Relaxed structures: InCuO

Hydrostatic pressure was applied to InCuO. The atoms and the lattice relaxed at each pressure.

InCuO (Cmme), unstable to distortion according to a learned potential, relaxed in optB88-vdW (SIESTA):
{"group": "Cmme", "cell": {"a": 6.081, "b": 8.657, "c": 4.135}, "sites": [["Cu", "4e", 0.25, 0.25, 0], ["In", "4d", 0, 0, 0.5], ["O", "4g", 0, 0.25, 0.7453]]}

InCuO (Cmme), at 2.5 GPa, relaxed in PBEsol (VASP):
{"group": "Cmme", "cell": {"a": 5.968, "b": 8.745, "c": 3.594}, "sites": [["Cu", "4e", 0.25, 0.25, 0], ["In", "4d", 0, 0, 0.5], ["O", "4g", 0, 0.25, 0.7068]]}

InCuO (Cmme), at 2.5 GPa, relaxed in optB88-vdW (SIESTA):
{"group": "Cmme", "cell": {"a": 6.085, "b": 8.951, "c": 3.605}, "sites": [["Cu", "4e", 0.25, 0.25, 0], ["In", "4d", 0, 0, 0.5], ["O", "4g", 0, 0.25, 0.7026]]}

InCuO (Cmme), at 5 GPa, relaxed in PBEsol (VASP):
{"group": "Cmme", "cell": {"a": 6.028, "b": 8.832, "c": 3.323}, "sites": [["Cu", "4e", 0.25, 0.25, 0], ["In", "4d", 0, 0, 0.5], ["O", "4g", 0, 0.25, 0.6844]]}

InCuO (Cmme), at 5 GPa, relaxed in optB88-vdW (SIESTA):
{"group": "Cmme", "cell": {"a": 6.124, "b": 9.036, "c": 3.333}, "sites": [["Cu", "4e", 0.25, 0.25, 0], ["In", "4d", 0, 0, 0.5], ["O", "4g", 0, 0.25, 0.6769]]}

InCuO (Cmme), at 7.5 GPa, relaxed in PBEsol (VASP):
{"group": "Cmme", "cell": {"a": 6.03, "b": 8.841, "c": 3.202}, "sites": [["Cu", "4e", 0.25, 0.25, 0], ["In", "4d", 0, 0, 0.5], ["O", "4g", 0, 0.25, 0.6707]]}

InCuO (Cmme), at 7.5 GPa, relaxed in optB88-vdW (SIESTA):
{"group": "Cmme", "cell": {"a": 6.105, "b": 9.049, "c": 3.212}, "sites": [["Cu", "4e", 0.25, 0.25, 0], ["In", "4d", 0, 0, 0.5], ["O", "4g", 0, 0.25, 0.6601]]}
